Relaxed structures: InSn

Films of InSn were cut with (010) or (100) faces. Each has the bulk's composition, and bare surfaces. Indices refer to the conventional cell of the ordered crystal (C2/m). On the cubic axes of the simpler crystal in which In and Sn aren't told apart, (010) is of the type {110} and (100) is of the type {111}. The in-plane lattice was held at the bulk's, and all atoms relaxed.

The (010) surface of InSn (C2/m), 11.5 Å film, relaxed in PBEsol (VASP):
14
Lattice="5.8723 0.0003 0 -1.9524 5.3898 0 0 0 22.8969" pbc="T T F"
In 2.936 0 6.648
Sn -0.976 2.695 6.74
Sn 0 0 8.084
In 1.96 2.695 8.109
In 2.936 0 9.843
Sn -0.976 2.695 9.78
Sn 0 0 11.448
In 1.96 2.695 11.448
In 2.936 0 13.053
Sn -0.976 2.695 13.117
Sn 0 0 14.813
In 1.96 2.695 14.788
In 2.936 0 16.249
Sn -0.976 2.695 16.157

The (100) surface of InSn (C2/m), 10.8 Å film, relaxed in PBEsol (VASP):
8
Lattice="5.8723 0 0 0 3.2991 0 0 0 21.0847" pbc="T T F"
In 3.699 0 6.439
Sn 0.74 1.65 6.579
Sn 1.851 0 9.103
In 4.756 1.65 9.23
In 0.126 0 11.855
Sn 3.03 1.65 11.981
Sn 4.142 0 14.506
In 1.183 1.65 14.646
